Monoclinic Pb2SnTiO6 from first principles

Pb2SnTiO6 was modelled from Pb2ZrTiO6 (P21/c; itself made from PbZrO3 by substitution) by replacing Zr by Sn.

Structure relaxed by PBEsol in a DFT program. Relaxed separately: the machine-learned potential SevenNet-0+D3(BJ).

Computing times, on virtual CPUs of a shared Intel Xeon (Granite Rapids) server
Method | k-points | One run
PBEsol | 3×4×4 | 2 min on 1 CPU
SevenNet-0+D3(BJ) | n/a | under 1 s on 1 CPU
One run is the wall time to compute the 20-atom cell from scratch, at fixed geometry with those k-points, plus any analysis of its bands, orbitals and charges, which differs between methods.

A machine-learned potential finds that this structure, once disturbed, distorts and gains at least 14 meV per atom. Spin-orbit coupling is left out of the properties listed below, though the crystal holds Pb.

data_Pb2SnTiO6
_symmetry_space_group_name_H-M 'P21/c'
_symmetry_Int_Tables_number 14
_cell_length_a 8.044
_cell_length_b 5.632
_cell_length_c 5.613
_cell_angle_alpha 90
_cell_angle_beta 90.31
_cell_angle_gamma 90
loop_
_atom_site_label
_atom_site_fract_x
_atom_site_fract_y
_atom_site_fract_z
O1 0.2582 0.9672 0.0007
O2 0.0156 0.3078 0.1922
O3 0.4866 0.246 0.254
Ti1 0.5 0 0
Sn1 0 0 0
Pb1 0.7366 0.4956 0.0025

Ti has 6 O at 1.95 to 1.99 Å; Sn has 6 O at 2.04 to 2.09 Å.

At 0 K, PBEsol finds it unstable, with imaginary vibration at the zone centre (down to 167i cm⁻¹).

Property | Method and value
Band gap (eV) | PBEsol gives 1.53
Formation energy (eV/atom) | PBEsol gives −1.910, SevenNet-0+D3(BJ) gives −1.966
Volume per atom (Å³) | PBEsol gives 12.71, SevenNet-0+D3(BJ) gives 12.96
Highest TO phonon at Γ (cm⁻¹) | PBEsol gives 746, SevenNet-0+D3(BJ) gives 746

In PBEsol the gap is direct; the valence edge is mainly O p and Pb s; the conduction edge is mainly Ti d.

A sample of this composition has been made, with a cell that fits P4mm (Jaffe et al., 1955).